Relaxed structures: PuI3

Sheets with different numbers of (010) layers were taken from layered PuI3, stacked as in the bulk. Each sheet stands free in vacuum, and its atoms and in-plane lattice relaxed.

PuI3 (Cmcm), spin-polarized, relaxed in rVV10:
{"group": "Cmcm", "cell": {"a": 4.265, "b": 14.094, "c": 10.04}, "sites": [["I", "4c", 0, 0.4244, 0.25], ["I", "8f", 0, 0.1442, 0.067], ["Pu", "4c", 0, 0.239, 0.75]]}

PuI3 (Cmcm), spin-polarized, relaxed in r2SCAN+D3(BJ):
{"group": "Cmcm", "cell": {"a": 4.283, "b": 14.179, "c": 9.882}, "sites": [["I", "4c", 0, 0.4237, 0.25], ["I", "8f", 0, 0.148, 0.0674], ["Pu", "4c", 0, 0.2359, 0.75]]}

A sheet of PuI3 (Cmcm), 1 layer, spin-polarized, relaxed in rVV10:
8
Lattice="4.2432 0 0 0 10.0443 0 0 0 17.9159" pbc="T T F"
I 2.122 7.533 6.462
I 0 0.687 7.466
I 0 4.335 7.466
Pu 0 7.533 8.776
Pu 2.122 2.511 9.14
I 2.122 5.709 10.45
I 2.122 9.357 10.45
I 0 2.511 11.454

A sheet of PuI3 (Cmcm), 1 layer, spin-polarized, relaxed in r2SCAN+D3(BJ):
8
Lattice="4.2692 0 0 0 9.9116 0 0 0 17.9159" pbc="T T F"
I 2.135 7.434 6.456
I 0 0.68 7.512
I 0 4.276 7.512
Pu 0 7.434 8.731
Pu 2.135 2.478 9.185
I 2.135 5.636 10.404
I 2.135 9.231 10.404
I 0 2.478 11.46

A sheet of PuI3 (Cmcm), 2 layers, spin-polarized, relaxed in rVV10:
16
Lattice="4.2523 0 0 0 10.0414 0 0 0 24.9633" pbc="T T F"
I 2.126 7.531 6.46
I 0 0.685 7.445
I 0 4.336 7.445
Pu 0 7.531 8.771
Pu 2.126 2.51 9.108
I 2.126 5.696 10.43
I 2.126 9.366 10.43
I 0 2.51 11.416
I 0 7.531 13.547
I 2.126 0.676 14.533
I 2.126 4.345 14.533
Pu 2.126 7.531 15.855
Pu 0 2.51 16.193
I 0 5.705 17.518
I 0 9.357 17.518
I 2.126 2.51 18.504

A sheet of PuI3 (Cmcm), 2 layers, spin-polarized, relaxed in r2SCAN+D3(BJ):
16
Lattice="4.275 0 0 0 9.8954 0 0 0 24.9633" pbc="T T F"
I 2.138 7.422 6.428
I 0 0.677 7.466
I 0 4.271 7.466
Pu 0 7.422 8.701
Pu 2.138 2.474 9.132
I 2.138 5.618 10.36
I 2.138 9.225 10.36
I 0 2.474 11.398
I 0 7.422 13.565
I 2.138 0.67 14.603
I 2.138 4.278 14.603
Pu 2.138 7.422 15.831
Pu 0 2.474 16.263
I 0 5.624 17.497
I 0 9.219 17.497
I 2.138 2.474 18.535
